Relaxed structures: Y2Sc2InN5

Biaxial strain was applied to Y2Sc2InN5 in the (0001) plane. Positive strain is tensile. The atoms and the rest of the lattice relaxed, so that the only stress is the imposed one.

Y2Sc2InN5 (R3m), relaxed in PBEsol (VASP):
{"group": "R3m", "cell": {"a": 3.314, "c": 40.024}, "sites": [["In", "3a", 0, 0, 0.7972], ["N", "3a", 0, 0, 0.0963], ["N", "3a", 0, 0, 0.3045], ["N", "3a", 0, 0, 0.4969], ["N", "3a", 0, 0, 0.7011], ["N", "3a", 0, 0, 0.9], ["Sc", "3a", 0, 0, 0.0033], ["Sc", "3a", 0, 0, 0.3999], ["Y", "3a", 0, 0, 0.198], ["Y", "3a", 0, 0, 0.6028]]}

Y2Sc2InN5 (R3m), +0.5% biaxial strain in the (0001) plane, relaxed in PBEsol (VASP):
{"group": "R3m", "cell": {"a": 3.331, "c": 39.916}, "sites": [["In", "3a", 0, 0, 0.2028], ["N", "3a", 0, 0, 0.1], ["N", "3a", 0, 0, 0.2989], ["N", "3a", 0, 0, 0.5031], ["N", "3a", 0, 0, 0.6956], ["N", "3a", 0, 0, 0.9037], ["Sc", "3a", 0, 0, 0.6], ["Sc", "3a", 0, 0, 0.9966], ["Y", "3a", 0, 0, 0.3972], ["Y", "3a", 0, 0, 0.802]]}

Y2Sc2InN5 (R3m), +1% biaxial strain in the (0001) plane, relaxed in PBEsol (VASP):
{"group": "R3m", "cell": {"a": 3.348, "c": 39.808}, "sites": [["In", "3a", 0, 0, 0.2027], ["N", "3a", 0, 0, 0.1001], ["N", "3a", 0, 0, 0.299], ["N", "3a", 0, 0, 0.5031], ["N", "3a", 0, 0, 0.6956], ["N", "3a", 0, 0, 0.9037], ["Sc", "3a", 0, 0, 0.6], ["Sc", "3a", 0, 0, 0.9966], ["Y", "3a", 0, 0, 0.3972], ["Y", "3a", 0, 0, 0.802]]}

Y2Sc2InN5 (R3m), +1.5% biaxial strain in the (0001) plane, relaxed in PBEsol (VASP):
{"group": "R3m", "cell": {"a": 3.364, "c": 39.7}, "sites": [["In", "3a", 0, 0, 0.7973], ["N", "3a", 0, 0, 0.0963], ["N", "3a", 0, 0, 0.3043], ["N", "3a", 0, 0, 0.4969], ["N", "3a", 0, 0, 0.701], ["N", "3a", 0, 0, 0.8999], ["Sc", "3a", 0, 0, 0.0034], ["Sc", "3a", 0, 0, 0.4001], ["Y", "3a", 0, 0, 0.198], ["Y", "3a", 0, 0, 0.6028]]}

Y2Sc2InN5 (R3m), +1.5% biaxial strain in the (0001) plane, other dimensions held, relaxed in PBEsol (VASP):
{"group": "R3m", "cell": {"a": 3.364, "c": 40.024}, "sites": [["In", "3a", 0, 0, 0.7973], ["N", "3a", 0, 0, 0.0963], ["N", "3a", 0, 0, 0.3043], ["N", "3a", 0, 0, 0.497], ["N", "3a", 0, 0, 0.701], ["N", "3a", 0, 0, 0.8999], ["Sc", "3a", 0, 0, 0.0034], ["Sc", "3a", 0, 0, 0.4], ["Y", "3a", 0, 0, 0.198], ["Y", "3a", 0, 0, 0.6028]]}
